Computed properties of Ni3AlBi (P-6m2)

This crystal was built from Ni3InBi (P-6m2; itself made from Ni3InSb by substitution) by replacing In by Al.

How was it computed?
We optimised the atoms and lattice with plane-wave PBE in GPAW, keeping the symmetry. For comparison we relaxed it with the machine-learned potential MACE-MPA-0.

Computing times, on virtual CPUs of a shared server
Method | k-points | One run
PBE (GPAW) | 9×9×7 | 87 s on 2 CPUs
r2SCAN+rVV10 (VASP) | 9×9×7 | not given
MACE-MPA-0 | n/a | under 1 s on 1 CPU
One run is the wall time to compute the 5-atom cell from scratch, at fixed geometry with those k-points, plus any analysis of its bands, orbitals and charges, which differs between methods.

The density of states is a broadened average over interpolated bands, and can be 20% or more from the value at the Fermi level itself. The properties listed below are for a state with no moment on Ni.

Where are the atoms?
The crystal is hexagonal (P-6m2). Its primitive cell in extended XYZ format, in Å:
5
Lattice="4.2496 0 0 -2.1248 3.6803 0 0 0 4.9699" pbc="T T T"
Ni 0 2.454 3.782
Ni 0 2.454 1.188
Ni 0 0 2.485
Al 0 0 0
Bi 2.125 1.227 2.485

What is known of its stability?
At 0 K, MACE-MPA-0 finds no imaginary vibration in a supercell of 40 atoms.

What does the calculation predict?
Property | PBE | MACE-MPA-0
Formation energy (eV/atom) | −0.004 | −0.014
Volume per atom (Å³) | 15.55 | 15.66
Bulk modulus (GPa) | n/a | 119
Density of states at E_F (states/eV per atom) | 0.62 | n/a

It has no band gap in PBE, and the states at the Fermi level are mainly Ni d.